Crystal record: CsK2CdF5 (Immm)

The starting structure is a calculated one from the Alexandria database (agm005178115).

r2SCAN: meta-GGA DFT (VASP), gave the structure
HSE06: hybrid DFT (VASP), at the r2SCAN geometry
PBEsol: plane-wave DFT (VASP), relaxed for itself

Computing times, on virtual CPUs of a shared AMD EPYC server
Method | k-points | One run
r2SCAN (VASP) | 6×6×6 | 3.9 min on 6 CPUs
PBEsol (VASP) | 6×6×6 | 3.3 min on 2 CPUs
SCAN (VASP) | 6×6×6 | 12 min on 2 CPUs
HSE06 (VASP) | 4×4×4 | 11 min on 16 CPUs
DD-r2SCANH (VASP) | 4×4×4 | 14 min on 16 CPUs
One run is the wall time to compute the 9-atom cell from scratch, at fixed geometry with those k-points, plus any analysis of its bands, orbitals and charges, which differs between methods. One run of DD-r2SCANH (VASP) leaves out the run for its permittivity.

data_CsK2CdF5
_symmetry_space_group_name_H-M 'Immm'
_symmetry_Int_Tables_number 71
_cell_length_a 4.376
_cell_length_b 6.415
_cell_length_c 12.512
_cell_angle_alpha 90
_cell_angle_beta 90
_cell_angle_gamma 90
loop_
_atom_site_label
_atom_site_fract_x
_atom_site_fract_y
_atom_site_fract_z
F1 0 0.5 0
F2 0 0.2347 0.3675
K1 0 0.5 0.213
Cd1 0 0 0.5
Cs1 0 0 0

K has 7 F at 2.58 to 2.84 Å; Cd has 6 F at 2.19 to 2.24 Å.

Property | r2SCAN | HSE06 | PBEsol
Band gap (eV) | 5.12 | 6.42 | 4.32
Formation energy (eV/atom) | −2.817 | n/a | −2.567
Volume per atom (Å³) | 19.52 | n/a | 19.36
Bulk modulus (GPa) | 40 | n/a | 38
Harmonic-mean electron mass (m_e) | 0.537 | n/a | 0.530
Shear modulus (GPa) | 18 | n/a | 16

In r2SCAN the gap is indirect; the valence edge is mainly F p and Cd d. The hybrid DD-r2SCANH in the program VASP disagrees on the band gap, giving 9.56 eV. Local-orbital LDA in the program SIESTA disagrees on the volume per atom, giving 17.58 Å³.

At 0 K, PBEsol finds no imaginary vibration at the zone centre, though the machine-learned potential SevenNet-l3i5 finds it unstable, with imaginary vibration in a supercell of 36 atoms (down to 39i cm⁻¹).